Relaxed structures: BaPdGeSi2

One point defect at a time was put into BaPdGeSi2: Pd-on-Si antisite; Pd vacancy. The perfect cell has 45 atoms. Its lattice was held, and the atoms relaxed.

BaPdGeSi2 (I4mm), relaxed in r2SCAN+SOC:
{"group": "I4mm", "cell": {"a": 4.451, "c": 10.415}, "sites": [["Ba", "2a", 0, 0, 0.0003], ["Ge", "2a", 0, 0, 0.6102], ["Pd", "2a", 0, 0, 0.3468], ["Si", "4b", 0, 0.5, 0.2473]]}

A neutral Pd-on-Si antisite in BaPdGeSi2 (I4mm), 45-atom cell, relaxed in r2SCAN:
{"group": "Imm2", "cell": {"a": 13.356, "b": 13.356, "c": 10.414}, "sites": [["Ba", "2a", 0, 0, 0.0021], ["Ba", "4c", 0.1688, 0.5, 0.5035], ["Ba", "4d", 0, 0.3347, 0.0014], ["Ba", "8e", 0.1651, 0.1667, 0.4986], ["Ge", "2a", 0, 0, 0.3889], ["Ge", "4c", 0.1664, 0.5, 0.8886], ["Ge", "4d", 0, 0.3347, 0.3849], ["Ge", "8e", 0.1683, 0.1669, 0.8913], ["Pd", "2a", 0, 0, 0.6548], ["Pd", "2b", 0, 0.5, 0.2693], ["Pd", "4c", 0.1809, 0.5, 0.1445], ["Pd", "4d", 0, 0.3335, 0.6535], ["Pd", "8e", 0.1665, 0.1681, 0.1541], ["Si", "2b", 0, 0.5, 0.7522], ["Si", "4c", 0.1632, 0, 0.7562], ["Si", "4c", 0.1671, 0, 0.2526], ["Si", "4d", 0, 0.1671, 0.2518], ["Si", "4d", 0, 0.1671, 0.7533], ["Si", "8e", 0.167, 0.3313, 0.7522], ["Si", "8e", 0.1674, 0.3374, 0.2503]]}

A neutral Pd-on-Si antisite in BaPdGeSi2 (I4mm), 45-atom cell, relaxed in PBEsol:
{"group": "Imm2", "cell": {"a": 13.241, "b": 13.241, "c": 10.231}, "sites": [["Ba", "2b", 0, 0.5, 0.6657], ["Ba", "4c", 0.1645, 0, 0.1669], ["Ba", "4d", 0, 0.1696, 0.6631], ["Ba", "8e", 0.1666, 0.3347, 0.1689], ["Ge", "2b", 0, 0.5, 0.274], ["Ge", "4c", 0.1641, 0, 0.7757], ["Ge", "4d", 0, 0.1672, 0.2764], ["Ge", "8e", 0.1669, 0.3319, 0.7722], ["Pd", "2a", 0, 0, 0.8981], ["Pd", "2b", 0, 0.5, 0.0148], ["Pd", "4c", 0.1665, 0, 0.5163], ["Pd", "4d", 0, 0.1802, 0.0239], ["Pd", "8e", 0.1686, 0.334, 0.5148], ["Si", "2a", 0, 0, 0.4153], ["Si", "4c", 0.1671, 0.5, 0.9137], ["Si", "4c", 0.1681, 0.5, 0.4141], ["Si", "4d", 0, 0.3342, 0.4147], ["Si", "4d", 0, 0.3368, 0.9105], ["Si", "8e", 0.1622, 0.166, 0.9159], ["Si", "8e", 0.1693, 0.1671, 0.4151]]}

A neutral Pd-on-Si antisite in BaPdGeSi2 (I4mm), 45-atom cell, relaxed in r2SCAN+SOC:
{"group": "Imm2", "cell": {"a": 13.353, "b": 13.353, "c": 10.415}, "sites": [["Ba", "2a", 0, 0, 0.3312], ["Ba", "4c", 0.1653, 0.5, 0.832], ["Ba", "4d", 0, 0.3313, 0.3298], ["Ba", "8e", 0.1667, 0.1651, 0.8348], ["Ge", "2a", 0, 0, 0.9445], ["Ge", "4c", 0.1653, 0.5, 0.4485], ["Ge", "4d", 0, 0.3336, 0.9447], ["Ge", "8e", 0.1668, 0.1683, 0.4419], ["Pd", "2a", 0, 0, 0.6785], ["Pd", "2b", 0, 0.5, 0.5642], ["Pd", "4c", 0.1665, 0.5, 0.1798], ["Pd", "4d", 0, 0.3192, 0.6888], ["Pd", "8e", 0.1681, 0.1665, 0.1794], ["Si", "2b", 0, 0.5, 0.0812], ["Si", "4c", 0.1671, 0, 0.0816], ["Si", "4c", 0.1672, 0, 0.58], ["Si", "4d", 0, 0.1632, 0.5771], ["Si", "4d", 0, 0.1672, 0.0808], ["Si", "8e", 0.1626, 0.3326, 0.5831], ["Si", "8e", 0.1688, 0.333, 0.081]]}

A neutral Pd vacancy in BaPdGeSi2 (I4mm), 45-atom cell, relaxed in r2SCAN:
{"group": "I4mm", "cell": {"a": 13.356, "c": 10.414}, "sites": [["Ba", "2a", 0, 0, 0.6701], ["Ba", "8c", 0.1623, 0.1623, 0.1672], ["Ba", "8d", 0, 0.3355, 0.6682], ["Ge", "2a", 0, 0, 0.0323], ["Ge", "8c", 0.1666, 0.1666, 0.5599], ["Ge", "8d", 0, 0.3338, 0.0552], ["Pd", "8c", 0.1687, 0.1687, 0.8182], ["Pd", "8d", 0, 0.3325, 0.3214], ["Si", "4b", 0, 0.5, 0.4199], ["Si", "8d", 0, 0.1676, 0.4238], ["Si", "8d", 0, 0.1701, 0.9135], ["Si", "16e", 0.1665, 0.3313, 0.4205]]}

A neutral Pd vacancy in BaPdGeSi2 (I4mm), 45-atom cell, relaxed in PBEsol:
{"group": "I4mm", "cell": {"a": 13.241, "c": 10.231}, "sites": [["Ba", "2a", 0, 0, 0.6611], ["Ba", "8c", 0.1632, 0.1632, 0.1674], ["Ba", "8d", 0, 0.3348, 0.6669], ["Ge", "2a", 0, 0, 0.2943], ["Ge", "8c", 0.1664, 0.1664, 0.7708], ["Ge", "8d", 0, 0.3338, 0.2743], ["Pd", "8c", 0.1685, 0.1685, 0.5162], ["Pd", "8d", 0, 0.3314, 0.0144], ["Si", "4b", 0, 0.5, 0.4145], ["Si", "8d", 0, 0.1623, 0.9124], ["Si", "8d", 0, 0.1704, 0.4185], ["Si", "16e", 0.1661, 0.3314, 0.9129]]}

A neutral Pd vacancy in BaPdGeSi2 (I4mm), 45-atom cell, relaxed in r2SCAN+SOC:
{"group": "I4mm", "cell": {"a": 13.353, "c": 10.415}, "sites": [["Ba", "2a", 0, 0, 0.3299], ["Ba", "8c", 0.1623, 0.1623, 0.8328], ["Ba", "8d", 0, 0.3355, 0.3317], ["Ge", "2a", 0, 0, 0.9676], ["Ge", "8c", 0.1666, 0.1666, 0.4401], ["Ge", "8d", 0, 0.3338, 0.9448], ["Pd", "8c", 0.1687, 0.1687, 0.1819], ["Pd", "8d", 0, 0.3325, 0.6785], ["Si", "4b", 0, 0.5, 0.08], ["Si", "8d", 0, 0.1674, 0.5762], ["Si", "8d", 0, 0.17, 0.0865], ["Si", "16e", 0.1665, 0.3313, 0.5795]]}
